Relaxed structures: Sc6FeTe2

In Sc6FeTe2, every Fe atom was replaced by Co, Ni, Ga or Rh. Each began in the structure of Sc6FeTe2, and the atoms and the lattice relaxed within its symmetry.

Sc6FeTe2 (P-62m), relaxed in r2SCAN (VASP):
{"group": "P-62m", "cell": {"a": 7.694, "c": 3.812}, "sites": [["Fe", "1a", 0, 0, 0], ["Sc", "3f", 0, 0.6166, 0], ["Sc", "3g", 0, 0.232, 0.5], ["Te", "2d", "1/3", "2/3", 0.5]]}

Sc6CoTe2 (P-62m), relaxed in PBEsol (VASP):
{"group": "P-62m", "cell": {"a": 7.652, "c": 3.697}, "sites": [["Co", "1a", 0, 0, 0], ["Sc", "3f", 0, 0.6107, 0], ["Sc", "3g", 0, 0.2353, 0.5], ["Te", "2d", "1/3", "2/3", 0.5]]}

Sc6NiTe2 (P-62m), relaxed in PBEsol (VASP):
{"group": "P-62m", "cell": {"a": 7.685, "c": 3.684}, "sites": [["Ni", "1a", 0, 0, 0], ["Sc", "3f", 0, 0.6065, 0], ["Sc", "3g", 0, 0.2386, 0.5], ["Te", "2d", "1/3", "2/3", 0.5]]}

Sc6GaTe2 (P-62m), relaxed in PBEsol (VASP):
{"group": "P-62m", "cell": {"a": 7.608, "c": 3.896}, "sites": [["Ga", "1a", 0, 0, 0], ["Sc", "3f", 0, 0.6022, 0], ["Sc", "3g", 0, 0.2434, 0.5], ["Te", "2d", "1/3", "2/3", 0.5]]}

Sc6RhTe2 (P-62m), relaxed in PBEsol (VASP):
{"group": "P-62m", "cell": {"a": 7.705, "c": 3.73}, "sites": [["Rh", "1a", 0, 0, 0], ["Sc", "3f", 0, 0.6077, 0], ["Sc", "3g", 0, 0.2431, 0.5], ["Te", "2d", "1/3", "2/3", 0.5]]}
